Computed properties of Cu3Au5In (Cm)

This crystal was derived from Au8In (C2/m) by replacing 37.5% of the Au by Cu in an ordered pattern.

How was it computed?
The geometry is from PBEsol (VASP, 500 eV cutoff) under symmetry constraints. Values from the machine-learned potential PET-MAD-S 1.6 follow a separate relaxation.

Computing times, on virtual CPUs of a shared Intel Xeon server
Method | k-points | One run
PBEsol (VASP) | 5×5×8 | 5.2 min on 1 CPU
r2SCAN (VASP) | 5×5×8 | 7 min on 4 CPUs
PET-MAD-S 1.6 | n/a | under 1 s on 1 CPU
One run is the wall time to compute the 9-atom cell from scratch, at fixed geometry with those k-points, plus any analysis of its bands, orbitals and charges, which differs between methods.

The cell's proportions changed by 23% as it relaxed. The relaxed crystal lies within 0.1 Å of the higher symmetry Imm2. In a test of crystals so near a higher symmetry, about one in twenty had stopped over 1 meV per atom short of its minimum. The density of states is a broadened average over interpolated bands, and can be 20% or more from the value at the Fermi level itself.

Where are the atoms?
The crystal is monoclinic (Cm). Its primitive cell in JSON:
{"lattice_angstrom": [[4.8534, -4.3183, 0.3108], [4.8534, 4.3183, 0.3108], [-1.5151, 0.0, 3.2506]], "species": ["In", "Au", "Au", "Au", "Au", "Au", "Cu", "Cu", "Cu"], "fractional": [[0.9914, 0.9914, 0.992], [0.6565, 0.3242, 0.9908], [0.3242, 0.6565, 0.9908], [0.681, 0.681, 0.6804], [0.0113, 0.3419, 0.6763], [0.3419, 0.0113, 0.6763], [0.3381, 0.3381, 0.3383], [0.0013, 0.6544, 0.3275], [0.6544, 0.0013, 0.3275]]}

What does the calculation predict?
Property | PBEsol | PET-MAD-S 1.6
Formation energy (eV/atom) | −0.066 | −0.042
Volume per atom (Å³) | 15.59 | 16.10
Bulk modulus (GPa) | n/a | 115
Density of states within 0.4 eV of E_F (states/eV per atom) | 0.30 | n/a

It has no band gap in PBEsol.

What is known of its stability?
At 0 K, PET-MAD-S 1.6 finds no imaginary vibration in a supercell of 72 atoms.